Relaxed structures: C10H10Fe

Hydrostatic pressure was applied to C10H10Fe. The atoms and the lattice relaxed at each pressure.

C10H10Fe (P21/c), relaxed in HSE06+D3 (VASP):
{"group": "P2_1/c", "cell": {"a": 5.747, "b": 8.166, "c": 10.031, "beta": 124.86}, "sites": [["C", "4e", 0.0434, 0.6702, 0.6622], ["C", "4e", 0.0694, 0.7456, 0.5435], ["C", "4e", 0.2587, 0.5492, 0.7437], ["C", "4e", 0.3008, 0.6709, 0.5519], ["C", "4e", 0.4174, 0.5493, 0.6753], ["Fe", "2a", 0, 0, 0], ["H", "4e", 0.0691, 0.1611, 0.5414], ["H", "4e", 0.1148, 0.1975, 0.8154], ["H", "4e", 0.2915, 0.0315, 0.3382], ["H", "4e", 0.3697, 0.6982, 0.4744], ["H", "4e", 0.41, 0.5325, 0.2916]]}

C10H10Fe (P21/c), at 1 GPa, relaxed in HSE06+D3 (VASP):
{"group": "P2_1/c", "cell": {"a": 5.589, "b": 7.923, "c": 9.749, "beta": 124.38}, "sites": [["C", "4e", 0.0411, 0.6744, 0.6658], ["C", "4e", 0.0689, 0.7475, 0.0443], ["C", "4e", 0.2615, 0.5502, 0.749], ["C", "4e", 0.3068, 0.6762, 0.5526], ["C", "4e", 0.4252, 0.551, 0.6788], ["Fe", "2a", 0, 0, 0], ["H", "4e", 0.0728, 0.1517, 0.5425], ["H", "4e", 0.1212, 0.2021, 0.8107], ["H", "4e", 0.2943, 0.0328, 0.3458], ["H", "4e", 0.3785, 0.7044, 0.4732], ["H", "4e", 0.398, 0.5331, 0.2879]]}

C10H10Fe (P21/c), at 2 GPa, relaxed in HSE06+D3 (VASP):
{"group": "P2_1/c", "cell": {"a": 5.475, "b": 7.831, "c": 9.531, "beta": 123.99}, "sites": [["C", "4e", 0.0411, 0.6757, 0.6693], ["C", "4e", 0.0712, 0.7452, 0.0458], ["C", "4e", 0.2639, 0.5495, 0.7534], ["C", "4e", 0.3131, 0.6771, 0.5538], ["C", "4e", 0.4315, 0.5501, 0.6817], ["Fe", "2a", 0, 0, 0], ["H", "4e", 0.0717, 0.1479, 0.5422], ["H", "4e", 0.1237, 0.2042, 0.8061], ["H", "4e", 0.2958, 0.0344, 0.3519], ["H", "4e", 0.3875, 0.7055, 0.473], ["H", "4e", 0.3895, 0.5353, 0.2851]]}

C10H10Fe (P21/c), at 3 GPa, relaxed in HSE06+D3 (VASP):
{"group": "P2_1/c", "cell": {"a": 5.392, "b": 7.743, "c": 9.38, "beta": 123.65}, "sites": [["C", "4e", 0.0397, 0.6778, 0.6707], ["C", "4e", 0.0717, 0.7427, 0.0455], ["C", "4e", 0.2645, 0.5503, 0.7561], ["C", "4e", 0.3169, 0.6783, 0.5537], ["C", "4e", 0.4354, 0.5503, 0.6834], ["Fe", "2a", 0, 0, 0], ["H", "4e", 0.0724, 0.1445, 0.5436], ["H", "4e", 0.1273, 0.2072, 0.8041], ["H", "4e", 0.2959, 0.0338, 0.3561], ["H", "4e", 0.3836, 0.5362, 0.283], ["H", "4e", 0.3934, 0.7063, 0.472]]}

C10H10Fe (P21/c), at 4 GPa, relaxed in HSE06+D3 (VASP):
{"group": "P2_1/c", "cell": {"a": 5.329, "b": 7.662, "c": 9.278, "beta": 123.44}, "sites": [["C", "4e", 0.0395, 0.679, 0.6723], ["C", "4e", 0.072, 0.7406, 0.0459], ["C", "4e", 0.2661, 0.5501, 0.758], ["C", "4e", 0.3197, 0.6797, 0.5538], ["C", "4e", 0.4388, 0.5502, 0.6843], ["Fe", "2a", 0, 0, 0], ["H", "4e", 0.0734, 0.1414, 0.5438], ["H", "4e", 0.1287, 0.2087, 0.8017], ["H", "4e", 0.2975, 0.0348, 0.359], ["H", "4e", 0.3787, 0.537, 0.2823], ["H", "4e", 0.3976, 0.708, 0.4714]]}
